Relaxed structures: La3InN

In La3InN, every La atom was replaced by Sc or Ni. Each began in the structure of La3InN, and the atoms and the lattice relaxed within its symmetry.

Ni3InN (Pm-3m), relaxed in AM05 (SIESTA):
{"group": "Pm-3m", "cell": {"a": 3.824}, "sites": [["In", "1a", 0, 0, 0], ["N", "1b", 0.5, 0.5, 0.5], ["Ni", "3c", 0, 0.5, 0.5]]}

Sc3InN (Pm-3m), held on the lattice of La3InN, relaxed in PBEsol (our DFT code):
{"group": "Pm-3m", "cell": {"a": 5.065}, "sites": [["In", "1a", 0, 0, 0], ["N", "1b", 0.5, 0.5, 0.5], ["Sc", "3c", 0, 0.5, 0.5]]}

Sc3InN (Pm-3m), held on the lattice of La3InN, relaxed in r2SCAN (our DFT code):
{"group": "Pm-3m", "cell": {"a": 5.139}, "sites": [["In", "1a", 0, 0, 0], ["N", "1b", 0.5, 0.5, 0.5], ["Sc", "3c", 0, 0.5, 0.5]]}

Sc3InN (Pm-3m), held on the lattice of La3InN, relaxed in AM05 (SIESTA):
{"group": "Pm-3m", "cell": {"a": 5.101}, "sites": [["In", "1a", 0, 0, 0], ["N", "1b", 0.5, 0.5, 0.5], ["Sc", "3c", 0, 0.5, 0.5]]}
